Relaxed structures: Cd4SSe2Te

One point defect at a time was put into Cd4SSe2Te: Te-on-Se antisite (site 1 of 2); Cd vacancy (site 3 of 4). The perfect cell has 32 atoms. Its lattice was held, and the atoms relaxed.

A neutral Te-on-Se antisite (site 1 of 2) in Cd4SSe2Te (Pm), 32-atom cell, relaxed in PBE (GPAW):
32
Lattice="0 -7.1799 7.6158 0 7.1849 7.616 -8.8003 7.1824 0.0001" pbc="T T T"
Se -6.6 4.436 1.253
Te -0.014 0.936 2.602
Cd -4.386 3.763 2.635
S -0.014 -2.692 5.126
Cd -4.309 -0.22 5.111
S -0.016 4.407 5.114
S -4.386 4.491 5.126
Cd -8.797 7.059 5.193
Cd -4.404 7.059 5.193
Cd -2.185 -3.593 6.281
Te -6.6 0.892 6.291
Se -2.195 0.895 6.292
Cd -2.215 3.59 6.281
Cd -6.6 3.72 6.284
Se -6.6 8.089 6.308
Cd -6.6 10.793 6.28
Se -2.203 -2.7 8.838
Cd -2.225 -0.04 8.754
Se -2.197 4.482 8.838
Cd -2.175 7.142 8.754
Cd -6.6 7.202 8.802
Cd -6.6 -0.091 8.892
Se -6.6 4.536 8.861
Te -4.387 0.938 10.217
Te -0.038 0.938 10.173
Cd -8.797 3.766 10.21
Cd -4.403 3.766 10.21
Te -4.362 8.12 10.173
Cd -0.014 3.765 10.251
Cd -0.091 -0.217 12.727
S -4.384 4.409 12.73
Se -2.206 0.898 13.908

A neutral Cd vacancy (site 3 of 4) in Cd4SSe2Te (Pm), 32-atom cell, spin-polarized, relaxed in PBE (GPAW):
31
Lattice="0 -7.1799 7.6158 0 7.1849 7.616 -8.8003 7.1824 0.0001" pbc="T T T"
Se -6.685 4.368 1.249
Te 0 0.886 2.583
Cd -4.461 3.8 2.587
S -4.434 4.443 5.117
S 0 4.493 5.116
S 0 -2.768 5.189
Cd 0 -0.267 5.206
Cd -4.395 -0.164 5.182
Cd -4.405 7.019 5.182
Cd -2.135 -3.549 6.306
Se -6.609 0.88 6.294
Se -2.188 0.899 6.29
Cd -6.665 3.634 6.306
Cd -2.234 3.65 6.305
Se -6.613 8.082 6.291
Cd -6.567 10.832 6.305
Cd -6.617 -0.2 8.728
Cd -2.184 6.982 8.728
Cd -2.065 0.002 8.806
Cd -6.735 7.185 8.806
Se -2.198 -2.664 8.896
Se -2.116 4.37 8.864
Se -6.603 4.519 8.896
Te -4.41 0.916 10.162
Te 0 1.349 10.175
Cd -4.339 3.803 10.202
Te -4.39 8.098 10.163
Cd 0 -3.439 10.265
Cd 0 -0.095 12.63
S -4.367 4.445 12.733
Se -2.192 0.883 13.91
